Relaxed structures: ErS2

In ErS2, every Er atom was replaced by La or Lu. Each began in the structure of ErS2, and the atoms and the lattice relaxed within its symmetry.

ErS2 (P4/nmm), spin-polarized, unstable to distortion according to a learned potential, relaxed in PBEsol (VASP):
{"group": "P4/nmm", "origin": 2, "cell": {"a": 3.744, "c": 7.949}, "sites": [["Er", "2c", 0.25, 0.25, 0.7204], ["S", "2a", 0.25, 0.75, 0], ["S", "2c", 0.25, 0.25, 0.3655]]}

LaS2 (P4/nmm), unstable to distortion according to a learned potential, relaxed in PBEsol (VASP):
{"group": "P4/nmm", "origin": 2, "cell": {"a": 3.988, "c": 8.189}, "sites": [["La", "2c", 0.25, 0.25, 0.7248], ["S", "2a", 0.25, 0.75, 0], ["S", "2c", 0.25, 0.25, 0.3641]]}

LuS2 (P4/nmm), unstable to distortion according to a learned potential, relaxed in PBEsol (VASP):
{"group": "P4/nmm", "origin": 2, "cell": {"a": 3.748, "c": 7.716}, "sites": [["Lu", "2c", 0.25, 0.25, 0.7276], ["S", "2a", 0.25, 0.75, 0], ["S", "2c", 0.25, 0.25, 0.3697]]}

LaS2 (P4/nmm), held on the lattice of ErS2, relaxed in PBEsol (VASP):
{"group": "P4/nmm", "origin": 2, "cell": {"a": 3.743, "c": 7.948}, "sites": [["La", "2c", 0.25, 0.25, 0.7248], ["S", "2a", 0.25, 0.75, 0], ["S", "2c", 0.25, 0.25, 0.3687]]}
